Relaxed structures: Mo2GaC

A uniaxial stress strained Mo2GaC along [0001]. Positive strain is tensile. The atoms and the rest of the lattice relaxed, so that the only stress is the imposed one.

Mo2GaC (P63/mmc), relaxed in MS0 (VASP):
{"group": "P6_3/mmc", "cell": {"a": 3.054, "c": 13.008}, "sites": [["C", "2a", 0, 0, 0], ["Ga", "2c", "1/3", "2/3", 0.25], ["Mo", "4f", "1/3", "2/3", 0.5891]]}

Mo2GaC (P63/mmc), -0.8% uniaxial strain along [0001], relaxed in r2SCAN (VASP):
{"group": "P6_3/mmc", "cell": {"a": 3.074, "c": 12.97}, "sites": [["C", "2a", 0, 0, 0], ["Ga", "2c", "1/3", "2/3", 0.25], ["Mo", "4f", "1/3", "2/3", 0.5889]]}

Mo2GaC (P63/mmc), -0.8% uniaxial strain along [0001], relaxed in PBEsol (VASP):
{"group": "P6_3/mmc", "cell": {"a": 3.047, "c": 12.965}, "sites": [["C", "2a", 0, 0, 0], ["Ga", "2c", "1/3", "2/3", 0.25], ["Mo", "4f", "1/3", "2/3", 0.5888]]}

Mo2GaC (P63/mmc), -0.8% uniaxial strain along [0001], relaxed in MS0 (VASP):
{"group": "P6_3/mmc", "cell": {"a": 3.067, "c": 12.901}, "sites": [["C", "2a", 0, 0, 0], ["Ga", "2c", "1/3", "2/3", 0.25], ["Mo", "4f", "1/3", "2/3", 0.589]]}

Mo2GaC (P63/mmc), -1.6% uniaxial strain along [0001], relaxed in r2SCAN (VASP):
{"group": "P6_3/mmc", "cell": {"a": 3.085, "c": 12.865}, "sites": [["C", "2a", 0, 0, 0], ["Ga", "2c", "1/3", "2/3", 0.25], ["Mo", "4f", "1/3", "2/3", 0.5889]]}

Mo2GaC (P63/mmc), -1.6% uniaxial strain along [0001], relaxed in PBEsol (VASP):
{"group": "P6_3/mmc", "cell": {"a": 3.057, "c": 12.861}, "sites": [["C", "2a", 0, 0, 0], ["Ga", "2c", "1/3", "2/3", 0.25], ["Mo", "4f", "1/3", "2/3", 0.5888]]}

Mo2GaC (P63/mmc), -1.6% uniaxial strain along [0001], relaxed in MS0 (VASP):
{"group": "P6_3/mmc", "cell": {"a": 3.078, "c": 12.797}, "sites": [["C", "2a", 0, 0, 0], ["Ga", "2c", "1/3", "2/3", 0.25], ["Mo", "4f", "1/3", "2/3", 0.589]]}

Mo2GaC (P63/mmc), -2.4% uniaxial strain along [0001], relaxed in r2SCAN (VASP):
{"group": "P6_3/mmc", "cell": {"a": 3.096, "c": 12.761}, "sites": [["C", "2a", 0, 0, 0], ["Ga", "2c", "1/3", "2/3", 0.25], ["Mo", "4f", "1/3", "2/3", 0.5889]]}

Mo2GaC (P63/mmc), -2.4% uniaxial strain along [0001], relaxed in PBEsol (VASP):
{"group": "P6_3/mmc", "cell": {"a": 3.068, "c": 12.756}, "sites": [["C", "2a", 0, 0, 0], ["Ga", "2c", "1/3", "2/3", 0.25], ["Mo", "4f", "1/3", "2/3", 0.5888]]}

Mo2GaC (P63/mmc), -2.4% uniaxial strain along [0001], relaxed in MS0 (VASP):
{"group": "P6_3/mmc", "cell": {"a": 3.089, "c": 12.693}, "sites": [["C", "2a", 0, 0, 0], ["Ga", "2c", "1/3", "2/3", 0.25], ["Mo", "4f", "1/3", "2/3", 0.5891]]}

Mo2GaC (P63/mmc), -2.4% uniaxial strain along [0001], other dimensions held, relaxed in r2SCAN (VASP):
{"group": "P6_3/mmc", "cell": {"a": 3.063, "c": 12.761}, "sites": [["C", "2a", 0, 0, 0], ["Ga", "2c", "1/3", "2/3", 0.25], ["Mo", "4f", "1/3", "2/3", 0.5899]]}

Mo2GaC (P63/mmc), -2.4% uniaxial strain along [0001], other dimensions held, relaxed in PBEsol (VASP):
{"group": "P6_3/mmc", "cell": {"a": 3.035, "c": 12.756}, "sites": [["C", "2a", 0, 0, 0], ["Ga", "2c", "1/3", "2/3", 0.25], ["Mo", "4f", "1/3", "2/3", 0.5897]]}

Mo2GaC (P63/mmc), -2.4% uniaxial strain along [0001], other dimensions held, relaxed in MS0 (VASP):
{"group": "P6_3/mmc", "cell": {"a": 3.054, "c": 12.693}, "sites": [["C", "2a", 0, 0, 0], ["Ga", "2c", "1/3", "2/3", 0.25], ["Mo", "4f", "1/3", "2/3", 0.59]]}
